Relaxed structures: Zn7S2Te5

One point defect at a time was put into Zn7S2Te5: S vacancy (site 2 of 2); Te-on-Zn antisite (site 7 of 7). The perfect cell has 42 atoms. Its lattice was held, and the atoms relaxed.

A neutral S vacancy (site 2 of 2) in Zn7S2Te5 (R3m), 42-atom cell, relaxed in HSE06:
41
Lattice="-6.3143 -3.6456 0 6.3143 -3.6456 0 2.1048 1.2152 24.031" pbc="T T T"
S -4.11 -2.399 0.931
S 0.077 -2.36 0.931
Zn 4.165 -4.699 1.392
Zn 2.223 -1.334 1.392
Zn 0.696 -4.459 1.739
Te 4.316 -4.751 4.103
Te 2.253 -1.178 4.103
Te 0.116 -4.794 4.251
Zn -2.024 -3.532 5.138
Zn 0.139 0.013 5.138
Zn 2.245 -3.564 5.214
S -2.033 -3.589 7.499
S 2.191 -3.596 7.549
S 0.085 0.033 7.499
Zn -4.135 -2.399 8.181
Zn 0.065 -2.381 8.181
Zn 4.285 -2.387 8.174
Te 4.232 -2.417 10.843
Te 2.118 -6.066 10.851
Te 0.015 -2.424 10.851
Zn 4.221 -4.852 11.84
Zn 2.118 -1.21 11.84
Zn 0.01 -4.855 11.858
Te -0.059 -4.895 14.518
Te 4.161 -4.883 14.498
Te 2.062 -1.246 14.498
Zn -2.167 -3.662 15.512
Zn 2.044 -3.681 15.499
Zn -0.045 -0.046 15.512
Te -2.249 -3.675 18.173
Te 1.989 -3.712 18.155
Te -0.097 -0.11 18.173
Zn 4.117 -2.484 19.072
Zn 1.937 -6.117 19.218
Zn -0.12 -2.556 19.218
Te 4.124 -2.48 21.708
Te 1.808 -6.093 21.896
Te -0.163 -2.679 21.896
Zn 4.054 -4.923 22.595
Zn 1.973 -1.319 22.595
Zn 5.981 -1.408 23.387

A neutral S vacancy (site 2 of 2) in Zn7S2Te5 (R3m), 42-atom cell, relaxed in PBEsol (doubtful: it relaxed to a cell whose proportions differ from the given one's by over 8%):
41
Lattice="-6.2346 -3.5996 0 6.2346 -3.5996 0 2.0782 1.1999 23.7202" pbc="T T T"
S -4.034 -2.368 0.915
S 0.089 -2.309 0.915
Zn 4.146 -4.613 1.328
Zn 2.234 -1.302 1.328
Zn 0.715 -4.387 1.719
Te 4.264 -4.687 4.02
Te 2.229 -1.163 4.02
Te 0.113 -4.734 4.196
Zn -2.005 -3.48 5.057
Zn 2.223 -3.516 5.131
Zn 0.14 0.004 5.057
S 2.163 -3.55 7.444
S -2.01 -3.542 7.393
S 0.084 0.031 7.393
Zn 4.234 -2.355 8.047
Zn -4.085 -2.366 8.057
Zn 0.065 -2.355 8.057
Te 2.085 -5.99 10.704
Te 0.011 -2.398 10.704
Te 4.177 -2.388 10.694
Zn 0.005 -4.797 11.711
Zn 4.164 -4.792 11.682
Zn 2.089 -1.197 11.682
Te -0.063 -4.836 14.34
Te 4.106 -4.822 14.31
Te 2.033 -1.233 14.31
Zn -2.145 -3.614 15.321
Zn 2.017 -3.635 15.305
Zn -0.046 -0.051 15.321
Te 1.963 -3.666 17.931
Te -2.233 -3.625 17.952
Te -0.099 -0.121 17.952
Zn 4.067 -2.451 18.837
Zn 1.898 -6.036 18.993
Zn -0.122 -2.537 18.993
Te 4.084 -2.441 21.443
Te 1.754 -6.013 21.64
Te -0.174 -2.674 21.64
Zn 3.988 -4.863 22.309
Zn 1.939 -1.313 22.309
Zn 5.892 -1.398 23.173

A neutral S vacancy (site 2 of 2) in Zn7S2Te5 (R3m), 42-atom cell, relaxed in r2SCAN:
41
Lattice="-6.2831 -3.6275 0 6.2831 -3.6275 0 2.0944 1.2092 23.8878" pbc="T T T"
S -4.082 -2.382 0.927
S 0.085 -2.344 0.927
Zn 4.149 -4.642 1.354
Zn 2.243 -1.341 1.354
Zn 0.702 -4.431 1.729
Te 4.297 -4.725 4.062
Te 2.245 -1.171 4.062
Te 0.115 -4.771 4.224
Zn -2.017 -3.512 5.095
Zn 0.139 0.009 5.095
Zn 2.239 -3.544 5.17
S -2.025 -3.569 7.444
S 0.086 0.031 7.444
S 2.18 -3.578 7.495
Zn -4.116 -2.386 8.122
Zn 0.065 -2.371 8.122
Zn 4.265 -2.375 8.113
Te 2.104 -6.037 10.783
Te 0.013 -2.415 10.783
Te 4.21 -2.406 10.773
Zn 0.006 -4.833 11.789
Zn 4.197 -4.829 11.765
Zn 2.105 -1.206 11.765
Te -0.061 -4.872 14.438
Te 4.139 -4.859 14.413
Te 2.05 -1.241 14.413
Zn 2.033 -3.663 15.41
Zn -2.16 -3.643 15.424
Zn -0.046 -0.049 15.424
Te -2.242 -3.657 18.074
Te 1.978 -3.695 18.055
Te -0.099 -0.113 18.074
Zn 4.096 -2.472 18.967
Zn 1.921 -6.085 19.115
Zn -0.121 -2.549 19.115
Te 4.106 -2.466 21.59
Te 1.792 -6.064 21.783
Te -0.167 -2.671 21.783
Zn 4.028 -4.898 22.469
Zn 1.961 -1.318 22.469
Zn 5.944 -1.405 23.304

A neutral Te-on-Zn antisite (site 7 of 7) in Zn7S2Te5 (R3m), 42-atom cell, relaxed in HSE06:
42
Lattice="-6.3143 -3.6456 0 6.3143 -3.6456 0 2.1048 1.2152 24.031" pbc="T T T"
S 3.868 -2.675 0.941
S -3.948 -2.582 0.937
S 0.04 -2.012 0.941
Zn -2.144 -1.316 1.573
Zn 2.173 -1.131 1.573
Te -0.734 -4.436 1.73
Te -2.091 -1.25 4.27
Te 2.143 -1.209 4.27
Te -0.006 -4.857 4.407
Zn 2.211 -3.598 5.268
Zn 0.013 -0.114 5.269
Zn -2.142 -3.623 5.355
S 2.09 -3.647 7.606
S 6.309 -3.631 7.607
S -2.118 -3.637 7.677
Zn 2.094 -6.068 8.259
Zn -0.003 -2.419 8.256
Zn 4.198 -2.432 8.255
Te 2.105 -6.073 10.9
Te 0.01 -2.43 10.896
Te 4.211 -2.438 10.896
Zn -0.001 -4.863 11.861
Zn -2.097 -1.222 11.86
Zn 2.112 -1.213 11.862
Te 0.007 -4.871 14.491
Te -2.086 -1.227 14.49
Te 2.12 -1.216 14.492
Zn 2.119 -3.654 15.435
Zn -2.09 -3.653 15.474
Zn 0.014 -0.009 15.47
Te -2.077 -3.657 18.106
Te 2.133 -3.662 18.063
Te 0.024 -0.019 18.104
Zn 0.047 -2.457 19.065
Zn -4.187 -2.434 19.058
Zn 4.223 -2.45 19.058
Te 2.138 -6.051 21.687
Te 0.056 -2.463 21.696
Te 4.204 -2.473 21.687
Zn -0.013 -4.909 22.644
Zn 2.14 -1.181 22.643
Zn -2.043 -1.252 22.704

A neutral Te-on-Zn antisite (site 7 of 7) in Zn7S2Te5 (R3m), 42-atom cell, relaxed in PBEsol (doubtful: it relaxed to a cell whose proportions differ from the given one's by over 8%):
42
Lattice="-6.2346 -3.5996 0 6.2346 -3.5996 0 2.0782 1.1999 23.7202" pbc="T T T"
S 3.78 -2.658 0.918
S 0.036 -1.944 0.918
S -3.951 -2.518 0.957
Zn -2.124 -1.309 1.559
Zn 2.151 -1.105 1.56
Te -0.749 -4.367 1.674
Te -2.039 -1.254 4.211
Te 2.144 -1.207 4.212
Te 0.028 -4.816 4.35
Zn 2.201 -3.574 5.197
Zn 0.038 -0.121 5.199
Zn -2.078 -3.601 5.291
S 2.075 -3.61 7.509
S 6.242 -3.593 7.511
S -2.079 -3.6 7.588
Zn -4.156 -2.4 8.14
Zn 0.01 -2.396 8.135
Zn 4.157 -2.411 8.135
Te 4.162 -2.412 10.75
Te -4.152 -2.4 10.755
Te 0.016 -2.403 10.751
Zn 0.002 -4.805 11.704
Zn -2.066 -1.211 11.704
Zn 2.091 -1.2 11.706
Te 0.005 -4.81 14.302
Te -2.059 -1.211 14.302
Te 2.095 -1.198 14.304
Zn 2.09 -3.606 15.231
Zn -2.063 -3.605 15.278
Zn 0.013 -0.009 15.273
Te 2.095 -3.609 17.826
Te -2.056 -3.604 17.878
Te 0.016 -0.016 17.874
Zn -4.142 -2.394 18.811
Zn 0.04 -2.421 18.834
Zn 4.16 -2.415 18.811
Te 2.099 -5.959 21.406
Te 0.036 -2.419 21.435
Te 4.133 -2.436 21.406
Zn -0.028 -4.841 22.354
Zn -2.038 -1.222 22.43
Zn 2.101 -1.153 22.354

A neutral Te-on-Zn antisite (site 7 of 7) in Zn7S2Te5 (R3m), 42-atom cell, relaxed in r2SCAN:
42
Lattice="-6.2831 -3.6275 0 6.2831 -3.6275 0 2.0944 1.2092 23.8878" pbc="T T T"
S 3.819 -2.674 0.923
S -3.929 -2.568 0.938
S 0.037 -1.97 0.922
Zn -2.136 -1.307 1.567
Zn 2.158 -1.124 1.567
Te -0.73 -4.415 1.704
Te -2.067 -1.251 4.248
Te 2.144 -1.212 4.248
Te 0.017 -4.847 4.393
Zn 2.212 -3.591 5.241
Zn 0.027 -0.12 5.242
Zn -2.112 -3.617 5.322
S -2.1 -3.624 7.632
S 2.089 -3.634 7.564
S 6.286 -3.619 7.566
Zn 2.093 -6.044 8.208
Zn 0.005 -2.413 8.204
Zn 4.186 -2.425 8.204
Te -4.187 -2.417 10.836
Te 0.013 -2.42 10.832
Te 4.193 -2.428 10.832
Zn 0.001 -4.841 11.79
Zn -2.085 -1.218 11.789
Zn 2.104 -1.208 11.79
Te 0.006 -4.847 14.406
Te -2.076 -1.22 14.405
Te 2.11 -1.209 14.406
Zn 2.107 -3.635 15.34
Zn -2.08 -3.634 15.383
Zn 0.014 -0.009 15.378
Te -2.072 -3.635 18.001
Te 2.115 -3.639 17.953
Te 0.018 -0.016 17.998
Zn -4.172 -2.415 18.942
Zn 4.195 -2.435 18.941
Zn 0.041 -2.442 18.955
Te 2.116 -6.009 21.556
Te 4.168 -2.456 21.556
Te 0.043 -2.443 21.572
Zn -0.028 -4.88 22.504
Zn 2.118 -1.163 22.504
Zn -2.046 -1.237 22.575
